Cubic Na4Mn3ZnF12 from first principles

The starting structure is that of K4MgCu3F12 (Im-3m), with Cu replaced by Mn, K replaced by Na, and Mg replaced by Zn.

Method
VASP relaxed the atoms and the lattice in PBE+U, with PBE PAW potentials (F, Na_pv, Mn_pv, Zn), a 520 eV cutoff, Gaussian smearing of 0.05 eV, U = 3.9 eV on Mn d and 4×4×4 k-points along the computed cell's own vectors. r2SCAN was run once at that geometry, with no U, from the same starting spins. The spins are collinear and spin–orbit coupling is left out, so no moment has an orbital part. An atom's moment is the part within a sphere round it, so the atoms' moments needn't add up to the cell's. In a test, such moments on V to Ni lay typically 0.2 to 0.4 μB from measured ordered moments. In a test, a search of spin orders like the one below ended with antiparallel spins for three in four known antiferromagnets, and with parallel ones for seven in eight ferromagnets.

Computing times, on virtual CPUs of a shared Intel Xeon server
Method | k-points | Work | Runs | Total CPU time
PBE+U (VASP) | 4×4×4 | 1 cell of 20 atoms, relaxed | 4 | 63 min
r2SCAN (VASP) | 4×4×4 | 1 cell of 20 atoms, fixed geometry | 1 | 50 min
A total includes any relaxation, mostly from another method's geometry, and further runs for band edges, spin states, other properties or references, whose cells and meshes can differ.

A machine-learned potential finds that the relaxed structure, once disturbed, distorts and gains about 75 meV per atom or more. The PBE+U formation energy is against the pure elements, each relaxed by the same method but with no U on Mn. It includes the fitted corrections of Wang et al. (2021) that the Materials Project uses: −0.462 eV for each F and −1.668 eV for each Mn. In a test on known compounds, such values lay typically 0.05 eV per atom from measured enthalpies, and over 0.18 in one case of ten. It doesn't show whether the crystal is stable against other compounds.

Results
Property | Method and value
Net spin moment of the 20-atom cell | PBE+U gives 5.00 μB, r2SCAN gives 5.00 μB
Formation energy | PBE+U gives −2.843 eV/atom
Volume | PBE+U gives 14.45 Å³ per atom

In PBE+U the state given has antiparallel spins that don't cancel, and a gap at the computed k-points. Its spins started with sizes of 5 μB on Mn. The crystal was first relaxed from a start with parallel spins, and one other pattern of signs was then tried at that geometry. That lay 14 meV per atom of Mn below the first state, so it was relaxed in its turn and is the one given. The first had parallel spins, with a net moment of 15.00 μB for this cell. An order that wasn't tried may lie lower. The relaxation kept the symmetry of the atoms and their starting spins. Any distortions of under 0.02 Å were then averaged out.

Structure
The crystal is cubic (Im-3m). Its 20-atom cell in extended XYZ format, in Å:
20
Lattice="-4.1646 4.1646 4.1646 4.1646 -4.1646 4.1646 4.1646 4.1646 -4.1646" pbc="T T T"
F 4.165 2.082 0
F 0 0 2.046
F 6.283 0 0
F 2.046 0 0
F 0 2.046 0
F 0 0 6.283
F 0 6.283 0
F 0 2.082 4.165
F 2.082 0 4.165
F 2.082 4.165 0
F 0 4.165 2.082
F 4.165 0 2.082
Na 2.082 2.082 2.082
Na 2.082 -2.082 2.082
Na -2.082 2.082 2.082
Na 2.082 2.082 -2.082
Mn 0 0 4.165
Mn 4.165 0 0
Mn 0 4.165 0
Zn 0 0 0

Spin moments in μB, in the same order of atoms:
PBE+U: 0.04 0.02 0.02 0.02 −0.02 0.02 −0.02 0.04 0.00 0.00 0.00 0.00 0.00 0.00 0.00 0.00 4.66 4.66 −4.65 0.01
r2SCAN: 0.06 0.03 0.03 0.03 −0.03 0.03 −0.03 0.06 0.00 0.00 0.00 0.00 0.00 0.00 0.00 0.00 4.60 4.60 −4.58 0.01